Computed properties of Ga5PSb4 (Cm)

Ga5PSb4 was modelled from In5AsSb4 (Cm; itself made from InSb by substitution) by replacing In by Ga, then replacing As by P.

How was it computed?
The geometry is from r2SCAN (our DFT code, 500 eV cutoff) under symmetry constraints. Single-point runs followed with the hybrid HSE06 (our DFT code). Values from PBEsol (our DFT code) follow a separate relaxation.

Computing times, on virtual CPUs of a shared AMD EPYC server
Method | k-points | One run
r2SCAN (our DFT code) | 8×8×8 | 5.7 min on 4 CPUs
r2SCAN (VASP) | 8×8×8 | not given
PBEsol (our DFT code) | 8×8×8 | 4.5 min on 2 CPUs
mBEEF (VASP) | 8×8×8 | not given
r2SCAN+SOC (our DFT code) | 8×8×8 | 2.9 min on 8 CPUs
M08-HX (VASP) | 4×4×4 | not given
HSE06 (our DFT code) | 8×8×8 | 2.6 min on 16 CPUs
One run is the wall time to compute the 10-atom cell from scratch, at fixed geometry with those k-points, plus any analysis of its bands, orbitals and charges, which differs between methods.

Spin-orbit coupling is left out of the properties listed below, though the crystal holds Sb. The formation energy's elemental references include orthorhombic P.

What does the calculation predict?
Property | Method and value
Band gap (eV) | r2SCAN gives 0.44, HSE06 gives 0.78, PBEsol gives 0.06
Formation energy (eV/atom) | r2SCAN gives −0.260, PBEsol gives −0.152
Volume per atom (Å³) | r2SCAN gives 26.91, PBEsol gives 26.63
Harmonic-mean electron mass (m_e) | r2SCAN gives 0.039, HSE06 gives 0.054

In r2SCAN the gap is direct; the valence edge is mainly Sb p; the conduction edge is mainly Ga s and Sb s. M08-HX typically makes a semiconductor's gap 2.1 eV too wide. The hybrid M08-HX in the program VASP disagrees on the band gap, giving 3.00 eV.

What is known of its stability?
At 0 K, the machine-learned potential PET-OMAD-S finds no imaginary vibration in a supercell of 80 atoms.

Where are the atoms?
Monoclinic, Cm (No. 8), with a = 14.041 Å, b = 4.243 Å, c = 10.381 Å, β = 119.5°
P 2a (0.2014, 0, 0.0506)
Ga 2a (0.0168, 0, 0.0022), 2a (0.5962, 0, 0.4032), 2a (0.2035, 0, 0.8228), 2a (0.7874, 0, 0.1771), 2a (0.3963, 0, 0.5954)
Sb 2a (0.7949, 0, 0.4379), 2a (0.4043, 0, 0.8547), 2a (0.9962, 0, 0.2438), 2a (0.6031, 0, 0.6621)